Relaxed structures: NbN

The crystal structure of NbN was changed from I41md to rocksalt, WC type or NiAs type. The composition was held, and the atoms and the lattice relaxed within each structure's symmetry.

NbN (I41md), relaxed in LDA (VASP):
{"group": "I4_1md", "cell": {"a": 2.89, "c": 10.249}, "sites": [["N", "4a", 0, 0, 0.9177], ["Nb", "4a", 0, 0, 0.4997]]}

NbN (I41md), relaxed in rev-vdW-DF2 (CP2K):
{"group": "I4_1md", "cell": {"a": 2.917, "c": 10.346}, "sites": [["N", "4a", 0, 0, 0.9178], ["Nb", "4a", 0, 0, 0.4996]]}

NbN (Fm-3m), unstable to distortion according to a learned potential, relaxed in LDA (VASP):
{"group": "Fm-3m", "cell": {"a": 4.393}, "sites": [["N", "4b", 0, 0, 0.5], ["Nb", "4a", 0, 0, 0]]}

NbN (Fm-3m), unstable to distortion according to a learned potential, relaxed in rev-vdW-DF2 (CP2K):
{"group": "Fm-3m", "cell": {"a": 4.427}, "sites": [["N", "4b", 0, 0, 0.5], ["Nb", "4a", 0, 0, 0]]}

NbN (P-6m2), relaxed in LDA (VASP):
{"group": "P-6m2", "cell": {"a": 2.938, "c": 2.861}, "sites": [["N", "1d", "1/3", "2/3", 0.5], ["Nb", "1a", 0, 0, 0]]}

NbN (P-6m2), relaxed in rev-vdW-DF2 (CP2K):
{"group": "P-6m2", "cell": {"a": 2.965, "c": 2.889}, "sites": [["N", "1d", "1/3", "2/3", 0.5], ["Nb", "1a", 0, 0, 0]]}

NbN (P63/mmc), relaxed in LDA (VASP):
{"group": "P6_3/mmc", "cell": {"a": 2.91, "c": 5.822}, "sites": [["N", "2c", "1/3", "2/3", 0.25], ["Nb", "2a", 0, 0, 0]]}

NbN (P63/mmc), relaxed in rev-vdW-DF2 (CP2K):
{"group": "P6_3/mmc", "cell": {"a": 2.938, "c": 5.872}, "sites": [["N", "2c", "1/3", "2/3", 0.25], ["Nb", "2a", 0, 0, 0]]}
